Crystal record: LiSr2CuBi2 (P-6m2)

This crystal was derived from LiSr2CuAs2 (P-6m2) by replacing As by Bi.

How was it computed?
Structure relaxed by r2SCAN in the program VASP. Also run on that structure: the hybrid HSE06 (VASP). Relaxed separately: PBEsol (VASP) and the machine-learned potential PET-MAD-S 1.6.

Computing times, on virtual CPUs of a shared Intel Xeon server
Method | k-points | One run
r2SCAN (VASP) | 6×6×3 | 5.8 min on 1 CPU
PBEsol (VASP) | 6×6×3 | 76 s on 1 CPU
TPSSh (VASP) | 4×4×2 | 5.5 min on 4 CPUs
HSE06 (VASP) | 4×4×2 | 9.9 min on 4 CPUs
PET-MAD-S 1.6 | n/a | under 1 s on 1 CPU
One run is the wall time to compute the 6-atom cell from scratch, at fixed geometry with those k-points, plus any analysis of its bands, orbitals and charges, which differs between methods. Semilocal runs correct the energies, forces and stresses of HSE06 (VASP) for a coarse k-mesh, and a single run's time leaves them out.

Spin-orbit coupling is left out of the properties listed below, though the crystal holds Bi. The HSE06 k-mesh is coarse, which can put its gap about 0.05 eV off.

What does the calculation predict?
Property | Method and value
Band gap (eV) | r2SCAN gives 0.10, HSE06 gives 0.42, PBEsol gives 0.00
Formation energy (eV/atom) | r2SCAN gives −0.813, PBEsol gives −0.683, PET-MAD-S 1.6 gives −0.813
Volume per atom (Å³) | r2SCAN gives 28.43, PBEsol gives 27.51, PET-MAD-S 1.6 gives 28.67
Bulk modulus (GPa) | PBEsol gives 39, PET-MAD-S 1.6 gives 35
Harmonic-mean electron mass (m_e) | HSE06 gives 0.036
Harmonic-mean hole mass (m_e) | HSE06 gives 0.07
Shear modulus (GPa) | PBEsol gives 28, PET-MAD-S 1.6 gives 26
Debye temperature from elasticity (K) | PBEsol gives 225, PET-MAD-S 1.6 gives 217
Highest TO phonon at Γ (cm⁻¹) | PBEsol gives 385, PET-MAD-S 1.6 gives 373

The r2SCAN gap is so narrow that the bands may be crossed or inverted.

What is known of its stability?
At 0 K, PBEsol finds no imaginary vibration at the zone centre.

Where are the atoms?
The crystal is hexagonal (P-6m2). Its primitive cell in fractional coordinates:
a, b, c = 4.732, 4.732, 8.796 Å; α, β, γ = 90°, 90°, 120°
Li 0 0 0
Cu 0.6667 0.3333 0.5
Bi 0 0 0.5
Bi 0.6667 0.3333 0
Sr 0.3333 0.6667 0.2515
Sr 0.3333 0.6667 0.7485